Relaxed structures: AlBN2

Films of AlBN2 with (010) faces were cut to different thicknesses. Each has the bulk's composition, and bare surfaces. Indices refer to the conventional cell of the ordered crystal (Pmc21). The in-plane lattice was held at the bulk's, and all atoms relaxed.

The (010) surface of AlBN2 (Pmc21), 5.0 Å film, relaxed in PBEsol (GPAW):
8
Lattice="4.5591 0 0 0 2.8181 0 0 0 16.2281" pbc="T T F"
N 1.856 0 6.533
Al 0.047 0 6.682
B 2.265 1.409 7.22
N 3.81 1.409 7.471
N 1.53 1.409 8.757
B 4.545 1.409 9.008
Al 2.327 0 9.546
N 4.136 0 9.695

The (010) surface of AlBN2 (Pmc21), 10.0 Å film, relaxed in PBEsol (GPAW):
16
Lattice="4.5591 0 0 0 2.8181 0 0 0 21.2436" pbc="T T F"
N 1.883 0 6.537
Al 0.057 0 6.633
B 2.265 1.409 7.273
N 3.842 1.409 7.482
N 1.56 1.409 8.737
B 0.009 1.409 8.89
Al 2.224 0 9.712
N 4.116 0 9.664
Al 4.504 0 11.532
N 1.837 0 11.58
B 2.289 1.409 12.354
N 3.84 1.409 12.507
N 1.562 1.409 13.762
B 4.545 1.409 13.97
Al 2.336 0 14.611
N 4.163 0 14.706

The (010) surface of AlBN2 (Pmc21), 15.0 Å film, relaxed in PBEsol (GPAW):
24
Lattice="4.5591 0 0 0 2.8181 0 0 0 26.259" pbc="T T F"
N 1.89 0 6.533
Al 0.064 0 6.626
B 2.272 1.409 7.269
N 3.849 1.409 7.475
N 1.567 1.409 8.732
B 0.017 1.409 8.882
Al 2.229 0 9.711
N 4.121 0 9.656
Al 4.513 0 11.517
N 1.845 0 11.576
B 2.281 1.409 12.372
N 3.847 1.409 12.504
N 1.568 1.409 13.755
B 0.001 1.409 13.887
Al 2.233 0 14.742
N 4.125 0 14.683
Al 4.508 0 16.548
N 1.842 0 16.603
B 2.296 1.409 17.377
N 3.847 1.409 17.527
N 1.569 1.409 18.784
B 4.551 1.409 18.99
Al 2.343 0 19.633
N 4.17 0 19.726

The (010) surface of AlBN2 (Pmc21), 20.1 Å film, relaxed in PBEsol (GPAW):
32
Lattice="4.5591 0 0 0 2.8181 0 0 0 31.2744" pbc="T T F"
N 1.894 0 6.526
Al 0.067 0 6.619
B 2.275 1.409 7.262
N 3.852 1.409 7.469
N 1.571 1.409 8.725
B 0.02 1.409 8.875
N 4.125 0 9.65
Al 2.232 0 9.705
Al 4.516 0 11.51
N 1.849 0 11.57
B 2.284 1.409 12.367
N 3.851 1.409 12.498
N 1.571 1.409 13.749
B 0.005 1.409 13.879
Al 2.234 0 14.741
N 4.127 0 14.675
Al 4.513 0 16.534
N 1.847 0 16.599
B 2.285 1.409 17.396
N 3.851 1.409 17.525
N 1.571 1.409 18.777
B 0.004 1.409 18.908
N 4.128 0 19.704
Al 2.237 0 19.765
N 1.845 0 21.625
Al 4.512 0 21.57
B 2.3 1.409 22.399
N 3.85 1.409 22.549
N 1.573 1.409 23.806
B 4.555 1.409 24.013
Al 2.347 0 24.655
N 4.173 0 24.749
